Crystal record: In4NSbPAs (Cm)

This crystal was modelled from In4NP2As (Cm; itself made from InP by substitution) by replacing 50% of the P by Sb in an ordered pattern.

We optimised the atoms and lattice with plane-wave r2SCAN in our DFT code, keeping the symmetry. For comparison we relaxed it with the hybrid HSE06 (our DFT code), PBEsol (our DFT code) and the machine-learned potential MACE-MPA-0.

Computing times, on virtual CPUs of a shared AMD EPYC server
Method | k-points | One run
r2SCAN (our DFT code) | 10×10×6 | 4.5 min on 2 CPUs
PBEsol (our DFT code) | 10×10×6 | 3.7 min on 1 CPU
r2SCAN+D4 (VASP) | 10×10×6 | not given
mBEEF (VASP) | 10×10×6 | not given
HSE06 (our DFT code) | 10×10×6 | 3.7 min on 16 CPUs
PBE0 (our DFT code) | 4×4×2 | 2.3 min on 1 CPU
MACE-MPA-0 | n/a | under 1 s on 1 CPU
One run is the wall time to compute the 8-atom cell from scratch, at fixed geometry with those k-points, plus any analysis of its bands, orbitals and charges, which differs between methods. Semilocal runs correct the energies, forces and stresses of PBE0 (our DFT code) for a coarse k-mesh, and a single run's time leaves them out.

The formation energy's elemental references include orthorhombic P.

Property | r2SCAN | HSE06 | PBEsol | MACE-MPA-0
Formation energy (eV/atom) | −0.141 | −0.067 | −0.001 | −0.043
Volume per atom (Å³) | 25.34 | 25.22 | 24.99 | 25.96
Bulk modulus (GPa) | n/a | n/a | n/a | 62

It has no band gap in r2SCAN. It has none in HSE06 either.

At 0 K, r2SCAN finds no imaginary vibration at the zone centre. Its r2SCAN energy of mixing from In4NP2As and In4NSb2As in the Cm structure is −6 meV/atom.

data_In4NSbPAs
_symmetry_space_group_name_H-M 'Cm'
_symmetry_Int_Tables_number 8
_cell_length_a 13.725
_cell_length_b 4.147
_cell_length_c 7.248
_cell_angle_alpha 90
_cell_angle_beta 100.64
_cell_angle_gamma 90
loop_
_atom_site_label
_atom_site_fract_x
_atom_site_fract_y
_atom_site_fract_z
N1 0.3086 0 0.4312
Sb1 0.8151 0 0.9421
P1 0.5687 0 0.2138
As1 0.0561 0 0.6705
In1 0.0218 0 0.0129
In2 0.4706 0 0.4871
In3 0.7583 0 0.3003
In4 0.2508 0 0.6921